Relaxed structures: Ni2Si

Films of Ni2Si with (10-10) faces were cut to different thicknesses. Each has the bulk's composition, and bare surfaces. The in-plane lattice was held at the bulk's, and all atoms relaxed.

The (10-10) surface of Ni2Si (P-62m), 5.5 Å film, relaxed in r2SCAN:
9
Lattice="6.3771 0 0 0 2.7345 0 0 0 17.1435" pbc="T T F"
Ni 4.467 0 6.581
Si 6.345 1.367 6.743
Ni 2.287 1.367 6.944
Ni 0.779 0 8.572
Si 3.128 0 8.572
Ni 4.967 1.367 8.572
Ni 2.287 1.367 10.199
Si 6.345 1.367 10.4
Ni 4.467 0 10.563

The (10-10) surface of Ni2Si (P-62m), 5.5 Å film, relaxed in PBEsol:
9
Lattice="6.3814 0 0 0 2.7228 0 0 0 17.1435" pbc="T T F"
Ni 4.457 0 6.583
Si 6.35 1.361 6.737
Ni 2.285 1.361 6.939
Ni 0.788 0 8.572
Si 3.136 0 8.572
Ni 4.989 1.361 8.572
Ni 2.285 1.361 10.205
Si 6.35 1.361 10.406
Ni 4.457 0 10.56

The (10-10) surface of Ni2Si (P-62m), 11.1 Å film, relaxed in r2SCAN:
18
Lattice="6.3771 0 0 0 2.7345 0 0 0 22.6746" pbc="T T F"
Ni 4.469 0 6.593
Si 6.329 1.367 6.765
Ni 2.261 1.367 6.885
Si 3.144 0 8.487
Ni 0.784 0 8.577
Ni 4.982 1.367 8.65
Ni 2.309 1.367 10.126
Si 0.022 1.367 10.422
Ni 4.397 0 10.687
Ni 1.208 0 11.988
Si 3.21 1.367 12.252
Ni 5.498 1.367 12.549
Ni 1.794 1.367 14.025
Ni 3.973 0 14.098
Si 6.333 0 14.188
Ni 5.449 1.367 15.789
Si 3.14 1.367 15.909
Ni 1.281 0 16.082

The (10-10) surface of Ni2Si (P-62m), 11.1 Å film, relaxed in PBEsol:
18
Lattice="6.3814 0 0 0 2.7228 0 0 0 22.6746" pbc="T T F"
Ni 4.461 0 6.589
Si 6.332 1.361 6.759
Ni 2.261 1.361 6.877
Si 3.149 0 8.488
Ni 0.791 0 8.572
Ni 4.997 1.361 8.647
Ni 2.305 1.361 10.131
Si 0.022 1.361 10.423
Ni 4.398 0 10.68
Ni 1.207 0 11.995
Si 3.212 1.361 12.252
Ni 5.496 1.361 12.543
Ni 1.807 1.361 14.028
Ni 3.981 0 14.102
Si 6.34 0 14.187
Ni 5.452 1.361 15.797
Si 3.142 1.361 15.915
Ni 1.271 0 16.086

The (10-10) surface of Ni2Si (P-62m), 16.6 Å film, relaxed in r2SCAN:
27
Lattice="6.3771 0 0 0 2.7345 0 0 0 28.2056" pbc="T T F"
Ni 4.46 0 6.597
Si 6.317 1.367 6.768
Ni 2.246 1.367 6.891
Si 3.133 0 8.489
Ni 0.775 0 8.584
Ni 4.97 1.367 8.655
Ni 2.297 1.367 10.134
Si 0.017 1.367 10.423
Ni 4.383 0 10.684
Ni 1.224 0 12.019
Si 3.206 1.367 12.26
Ni 5.487 1.367 12.52
Si 0.022 0 14.103
Ni 3.999 0 14.103
Ni 1.852 1.367 14.103
Ni 5.487 1.367 15.686
Si 3.206 1.367 15.946
Ni 1.224 0 16.187
Ni 4.383 0 17.522
Si 0.017 1.367 17.782
Ni 2.297 1.367 18.071
Ni 0.775 0 19.622
Ni 4.97 1.367 19.551
Si 3.133 0 19.717
Ni 2.246 1.367 21.315
Si 6.317 1.367 21.438
Ni 4.46 0 21.609

The (10-10) surface of Ni2Si (P-62m), 16.6 Å film, relaxed in PBEsol:
27
Lattice="6.3814 0 0 0 2.7228 0 0 0 28.2056" pbc="T T F"
Ni 4.452 0 6.593
Si 6.321 1.361 6.762
Ni 2.248 1.361 6.883
Si 3.139 0 8.49
Ni 0.782 0 8.578
Ni 4.986 1.361 8.651
Ni 2.293 1.361 10.14
Si 0.017 1.361 10.422
Ni 4.383 0 10.675
Ni 1.22 0 12.023
Si 3.207 1.361 12.258
Ni 5.485 1.361 12.513
Si 0.022 0 14.103
Ni 4.007 0 14.103
Ni 1.861 1.361 14.103
Ni 5.485 1.361 15.693
Si 3.207 1.361 15.948
Ni 1.22 0 16.182
Ni 4.383 0 17.531
Si 0.017 1.361 17.783
Ni 2.293 1.361 18.066
Ni 0.782 0 19.627
Ni 4.986 1.361 19.555
Si 3.139 0 19.715
Ni 2.248 1.361 21.323
Si 6.321 1.361 21.444
Ni 4.452 0 21.612

The (10-10) surface of Ni2Si (P-62m), 22.1 Å film, relaxed in r2SCAN:
36
Lattice="6.3771 0 0 0 2.7345 0 0 0 33.7367" pbc="T T F"
Ni 4.453 0 6.601
Si 6.311 1.367 6.772
Ni 2.24 1.367 6.894
Si 3.126 0 8.492
Ni 0.769 0 8.587
Ni 4.963 1.367 8.659
Ni 2.292 1.367 10.138
Si 0.011 1.367 10.427
Ni 4.377 0 10.688
Ni 1.219 0 12.023
Si 3.2 1.367 12.263
Ni 5.481 1.367 12.525
Si 0.017 0 14.106
Ni 3.998 0 14.109
Ni 1.848 1.367 14.106
Ni 5.479 1.367 15.695
Si 3.206 1.367 15.947
Ni 1.216 0 16.181
Ni 4.405 0 17.556
Si 0.017 1.367 17.79
Ni 2.291 1.367 18.042
Ni 0.809 0 19.628
Si 3.206 0 19.631
Ni 5.036 1.367 19.63
Ni 2.292 1.367 21.212
Si 0.011 1.367 21.474
Ni 4.407 0 21.714
Ni 1.188 0 23.049
Si 3.2 1.367 23.31
Ni 5.48 1.367 23.599
Ni 3.957 0 25.15
Ni 1.775 1.367 25.078
Si 6.315 0 25.244
Ni 5.429 1.367 26.843
Si 3.122 1.367 26.965
Ni 1.265 0 27.136

The (10-10) surface of Ni2Si (P-62m), 22.1 Å film, relaxed in PBEsol:
36
Lattice="6.3814 0 0 0 2.7228 0 0 0 33.7367" pbc="T T F"
Ni 4.447 0 6.595
Si 6.316 1.361 6.765
Ni 2.244 1.361 6.885
Si 3.133 0 8.493
Ni 0.777 0 8.58
Ni 4.981 1.361 8.652
Ni 2.288 1.361 10.141
Si 0.011 1.361 10.424
Ni 4.377 0 10.677
Ni 1.215 0 12.026
Si 3.201 1.361 12.26
Ni 5.479 1.361 12.516
Si 0.016 0 14.105
Ni 4.005 0 14.107
Ni 1.856 1.361 14.104
Ni 5.477 1.361 15.701
Si 3.207 1.361 15.946
Ni 1.212 0 16.175
Ni 4.403 0 17.561
Si 0.016 1.361 17.79
Ni 2.287 1.361 18.036
Ni 0.814 0 19.629
Si 3.207 0 19.632
Ni 5.047 1.361 19.632
Ni 2.288 1.361 21.221
Si 0.01 1.361 21.477
Ni 4.406 0 21.711
Ni 1.186 0 23.059
Si 3.202 1.361 23.312
Ni 5.478 1.361 23.595
Ni 1.79 1.361 25.084
Ni 3.968 0 25.157
Si 6.324 0 25.244
Ni 5.434 1.361 26.852
Si 3.125 1.361 26.972
Ni 1.257 0 27.142
